Magnetic moments of Hf2Zr2Cr3Fe5 (P63/mmc)

The starting structure is that of ZrFe2 (P63/mmc), with the Fe on one of its sites replaced by Cr, and the Zr on one of its sites replaced by Hf.

Method
VASP relaxed the atoms and the lattice in PBE, with PBE PAW potentials (Cr_pv, Fe_pv, Zr_sv, Hf_pv), a 520 eV cutoff, Gaussian smearing of 0.1 eV and 6×6×2 k-points along the computed cell's own vectors. The spins are collinear and spin–orbit coupling is left out, so no moment has an orbital part. An atom's moment is the part within a sphere round it, so the atoms' moments needn't add up to the cell's. In a test, such moments on V to Ni lay typically 0.2 to 0.4 μB from measured ordered moments. In a test, a search of spin orders like the one below ended with antiparallel spins for three in four known antiferromagnets, and with parallel ones for seven in eight ferromagnets.

Computing times, on virtual CPUs of a shared Intel Xeon server
Method | k-points | Work | Runs | Total CPU time
PBE (VASP) | 6×6×2 | 1 cell of 24 atoms, relaxed | 4 | 28 h
A total includes any relaxation, mostly from another method's geometry, and further runs for band edges, spin states, other properties or references, whose cells and meshes can differ.

The PBE formation energy is against the pure elements, each relaxed by the same method, and has no fitted corrections. In a test on known compounds, such values lay typically 0.05 eV per atom from measured enthalpies, and over 0.18 in one case of ten. It doesn't show whether the crystal is stable against other compounds.

Results
Net spin moment of the 24-atom cell: PBE gives 15.17 μB
Formation energy: PBE gives −0.211 eV/atom
Volume: PBE gives 14.50 Å³ per atom

In PBE the state given has parallel spins, and no gap or one of under 0.1 eV. Its spins started with sizes of 3 μB on Cr and 3 μB on Fe. The crystal was first relaxed from a start with parallel spins, and two other patterns of signs were then tried at that geometry. The first state is the one given. The nearest other had antiparallel spins that cancel, and lay 17 meV per atom of Fe above it. An order that wasn't tried may lie lower. The relaxation kept the symmetry of the atoms and their starting spins. Any distortions of under 0.02 Å were then averaged out.

Structure
The crystal is hexagonal, P63/mmc (No. 194), with a = 4.943 Å, c = 16.441 Å. These and the sites are of the conventional cell, and the computed one has 24 atoms.

Element | Site | Position | Spin moment in PBE (μB)
Cr | 6g | 0, 1/2, 0 | 0.17
Fe | 4f | 1/3, 2/3, 0.1260 | 1.53
Fe | 6h | 0.1657, 0.3313, 1/4 | 1.87
Zr | 4f | 2/3, 1/3, 0.1576 | −0.28
Hf | 4e | 0, 0, 0.0948 | −0.21